Relaxed structures from a DFT study of InAs (F-43m) with Be on 6.25% of the In sites (1.1×10²¹ cm⁻³); periodic array of neutral dopants, at the undoped r2SCAN+rVV10 lattice

They can include metastable forms, forms that only their symmetry keeps from distorting, and reference structures, such as a clean host or a free molecule. Many lattices were held, and may come from another functional.

A doped cell (BeIn15As16), relaxed in r2SCAN on the undoped crystal's lattice:
{"group": "I-43m", "cell": {"a": 12.165}, "sites": [["As", "8c", 0.111, 0.111, 0.111], ["As", "24g", 0.1248, 0.3731, 0.3731], ["Be", "2a", 0, 0, 0], ["In", "6b", 0, 0, 0.5], ["In", "24g", 0.002, 0.2448, 0.2448]]}
